Relaxed structures: NbWMo2Se8

In NbWMo2Se8 at 6 GPa, every Mo atom was replaced by Ti or Ta. Each began in the structure of NbWMo2Se8, and the atoms and the lattice relaxed at 6 GPa within its symmetry.

NbWTi2Se8 (P3m1), at 6 GPa, relaxed in PBE+D3(BJ) (VASP):
{"group": "P3m1", "cell": {"a": 3.321, "c": 23.775}, "sites": [["Nb", "1b", "1/3", "2/3", 0.1262], ["Se", "1b", "1/3", "2/3", 0.3083], ["Se", "1b", "1/3", "2/3", 0.4445], ["Se", "1b", "1/3", "2/3", 0.8041], ["Se", "1b", "1/3", "2/3", 0.9432], ["Se", "1c", "2/3", "1/3", 0.0548], ["Se", "1c", "2/3", "1/3", 0.1974], ["Se", "1c", "2/3", "1/3", 0.5557], ["Se", "1c", "2/3", "1/3", 0.6921], ["Ti", "1b", "1/3", "2/3", 0.6237], ["Ti", "1c", "2/3", "1/3", 0.3764], ["W", "1c", "2/3", "1/3", 0.8736]]}

NbWTa2Se8 (P3m1), at 6 GPa, relaxed in PBE+D3(BJ) (VASP):
{"group": "P3m1", "cell": {"a": 3.316, "c": 24.163}, "sites": [["Nb", "1b", "1/3", "2/3", 0.1242], ["Se", "1b", "1/3", "2/3", 0.3043], ["Se", "1b", "1/3", "2/3", 0.4452], ["Se", "1b", "1/3", "2/3", 0.8067], ["Se", "1b", "1/3", "2/3", 0.9438], ["Se", "1c", "2/3", "1/3", 0.0539], ["Se", "1c", "2/3", "1/3", 0.1945], ["Se", "1c", "2/3", "1/3", 0.5554], ["Se", "1c", "2/3", "1/3", 0.6962], ["Ta", "1b", "1/3", "2/3", 0.6258], ["Ta", "1c", "2/3", "1/3", 0.3748], ["W", "1c", "2/3", "1/3", 0.8753]]}
